Relaxed structures: Ga6P2As3Sb

In Ga6P2As3Sb, one Ga atom in 18 (site 1 of 6) was replaced by Si, Zn or Sn. All runs used one cell of 36 atoms, in which the atoms and the lattice relaxed.

Ga6P2As3Sb (P3m1), relaxed in PBEsol (VASP):
{"group": "P3m1", "cell": {"a": 3.988, "c": 19.799}, "sites": [["As", "1b", "1/3", "2/3", 0.3808], ["As", "1b", "1/3", "2/3", 0.7136], ["As", "1c", "2/3", "1/3", 0.5473], ["Ga", "1b", "1/3", "2/3", 0.1497], ["Ga", "1b", "1/3", "2/3", 0.5055], ["Ga", "1b", "1/3", "2/3", 0.8381], ["Ga", "1c", "2/3", "1/3", 0.3392], ["Ga", "1c", "2/3", "1/3", 0.6719], ["Ga", "1c", "2/3", "1/3", 0.9943], ["P", "1b", "1/3", "2/3", 0.0314], ["P", "1c", "2/3", "1/3", 0.8745], ["Sb", "1c", "2/3", "1/3", 0.2057]]}

Si substituting for Ga (site 1 of 6) in Ga6P2As3Sb (P3m1), 1 in 18, relaxed in PBEsol (VASP):
{"group": "P31m", "cell": {"a": 6.921, "c": 19.706}, "sites": [["As", "1a", 0, 0, 0.45], ["As", "2b", "1/3", "2/3", 0.4536], ["As", "3c", 0, 0.3251, 0.2871], ["As", "3c", 0, 0.3313, 0.6192], ["Ga", "1a", 0, 0, 0.0036], ["Ga", "1a", 0, 0, 0.6627], ["Ga", "2b", "1/3", "2/3", 0.0056], ["Ga", "2b", "1/3", "2/3", 0.3299], ["Ga", "2b", "1/3", "2/3", 0.6606], ["Ga", "3c", 0, 0.3303, 0.1604], ["Ga", "3c", 0, 0.3343, 0.4945], ["Ga", "3c", 0, 0.3349, 0.8492], ["P", "1a", 0, 0, 0.1242], ["P", "2b", "1/3", "2/3", 0.1269], ["P", "3c", 0, 0.3343, 0.9685], ["Sb", "1a", 0, 0, 0.7961], ["Sb", "2b", "1/3", "2/3", 0.7943], ["Si", "1a", 0, 0, 0.3284]]}

Zn substituting for Ga (site 1 of 6) in Ga6P2As3Sb (P3m1), 1 in 18, relaxed in PBEsol (VASP):
{"group": "P31m", "cell": {"a": 6.875, "c": 19.877}, "sites": [["As", "1a", 0, 0, 0.4512], ["As", "2b", "1/3", "2/3", 0.4512], ["As", "3c", 0, 0.3304, 0.2871], ["As", "3c", 0, 0.3345, 0.6182], ["Ga", "1a", 0, 0, 0.0082], ["Ga", "1a", 0, 0, 0.6588], ["Ga", "2b", "1/3", "2/3", 0.0072], ["Ga", "2b", "1/3", "2/3", 0.3262], ["Ga", "2b", "1/3", "2/3", 0.6601], ["Ga", "3c", 0, 0.3312, 0.4931], ["Ga", "3c", 0, 0.3325, 0.8517], ["Ga", "3c", 0, 0.335, 0.1645], ["P", "1a", 0, 0, 0.1265], ["P", "2b", "1/3", "2/3", 0.1255], ["P", "3c", 0, 0.3328, 0.9689], ["Sb", "1a", 0, 0, 0.7926], ["Sb", "2b", "1/3", "2/3", 0.7935], ["Zn", "1a", 0, 0, 0.3287]]}

Sn substituting for Ga (site 1 of 6) in Ga6P2As3Sb (P3m1), 1 in 18, relaxed in PBEsol (VASP):
{"group": "P31m", "cell": {"a": 6.959, "c": 19.855}, "sites": [["As", "1a", 0, 0, 0.4613], ["As", "2b", "1/3", "2/3", 0.4546], ["As", "3c", 0, 0.3347, 0.6216], ["As", "3c", 0, 0.3539, 0.2828], ["Ga", "1a", 0, 0, 0.0043], ["Ga", "1a", 0, 0, 0.6618], ["Ga", "2b", "1/3", "2/3", 0.0028], ["Ga", "2b", "1/3", "2/3", 0.3309], ["Ga", "2b", "1/3", "2/3", 0.6634], ["Ga", "3c", 0, 0.3322, 0.8488], ["Ga", "3c", 0, 0.3354, 0.1573], ["Ga", "3c", 0, 0.3385, 0.4979], ["P", "1a", 0, 0, 0.1249], ["P", "2b", "1/3", "2/3", 0.1227], ["P", "3c", 0, 0.3326, 0.9675], ["Sb", "1a", 0, 0, 0.7947], ["Sb", "2b", "1/3", "2/3", 0.7961], ["Sn", "1a", 0, 0, 0.3285]]}
